Monoclinic InSbSe3 from first principles

InSbSe3 was modelled from BiSbTe3 (Cc; itself made from Sb2Te3 by substitution) by replacing Te by Se, then replacing Bi by In.

How was it computed?
We optimised the atoms and lattice with plane-wave PBEsol in VASP, keeping the symmetry. We then ran the hybrid HSEsol (VASP) and r2SCAN (VASP) on the result.

Computing times, on virtual CPUs of a shared Intel Xeon server
Method | k-points | One run
PBEsol (VASP) | 5×5×4 | 5.7 min on 1 CPU
r2SCAN (VASP) | 5×5×4 | 7.2 min on 2 CPUs
HSEsol (VASP) | 3×3×2 | 9.6 min on 2 CPUs
One run is the wall time to compute the 10-atom cell from scratch, at fixed geometry with those k-points, plus any analysis of its bands, orbitals and charges, which differs between methods.

An atom moved by 0.8 Å as the cell relaxed, so its bonds may not be those that it was built with. Spin-orbit coupling is left out of the properties listed below, though the crystal holds Sb.

Where are the atoms?
The crystal is monoclinic, Cc (No. 9), with a = 11.083 Å, b = 6.898 Å, c = 7.311 Å, β = 101.0°. Its sites are Sb 4a (0.3349, 0.141, 0.306); Se 4a (0.3279, 0.421, 0.008), 4a (0.1611, 0.032, 0.550), 4a (0.4962, 0.106, 0.704); In 4a (0.1799, 0.619, 0.182). In has 4 Se at 2.58 to 2.64 Å; Sb has 6 Se at 2.68 to 3.37 Å.

What does the calculation predict?
Band gap (eV): PBEsol gives 0.65, HSEsol gives 1.14, r2SCAN gives 0.90
Formation energy (eV/atom): PBEsol gives −0.306
Volume per atom (Å³): PBEsol gives 27.43
Harmonic-mean electron mass (m_e): PBEsol gives 0.533
Harmonic-mean hole mass (m_e): PBEsol gives 0.50

In PBEsol the gap is indirect; the valence edge is mainly Se p; the conduction edge is mainly Se p and Sb p. The machine-learned potential PET-MAD-S 1.6 has no result, as it relaxes the parent to another structure.